Relaxed structures: Ti3Ru2Ga3

In Ti3Ru2Ga3, every Ru atom was replaced by Ni or Cu. Each began in the structure of Ti3Ru2Ga3, and the atoms and the lattice relaxed within its symmetry.

Ti3Ni2Ga3 (P-62m), unstable to distortion according to a learned potential, relaxed in PBEsol (GPAW):
{"group": "P-62m", "cell": {"a": 6.601, "c": 3.016}, "sites": [["Ga", "3g", 0, 0.2379, 0.5], ["Ni", "2d", "1/3", "2/3", 0.5], ["Ti", "3f", 0, 0.5891, 0]]}

Ti3Cu2Ga3 (P-62m), unstable to distortion according to a learned potential, relaxed in PBEsol (GPAW):
{"group": "P-62m", "cell": {"a": 6.734, "c": 2.993}, "sites": [["Cu", "2d", "1/3", "2/3", 0.5], ["Ga", "3g", 0, 0.2395, 0.5], ["Ti", "3f", 0, 0.6021, 0]]}

Ti3Ni2Ga3 (P-62m), held on the lattice of Ti3Ru2Ga3, relaxed in r2SCAN (VASP):
{"group": "P-62m", "cell": {"a": 6.887, "c": 3.038}, "sites": [["Ga", "3g", 0, 0.2405, 0.5], ["Ni", "2d", "1/3", "2/3", 0.5], ["Ti", "3f", 0, 0.5889, 0]]}

Ti3Ni2Ga3 (P-62m), held on the lattice of Ti3Ru2Ga3, relaxed in PBEsol (GPAW):
{"group": "P-62m", "cell": {"a": 6.857, "c": 3.008}, "sites": [["Ga", "3g", 0, 0.2408, 0.5], ["Ni", "2d", "1/3", "2/3", 0.5], ["Ti", "3f", 0, 0.5906, 0]]}
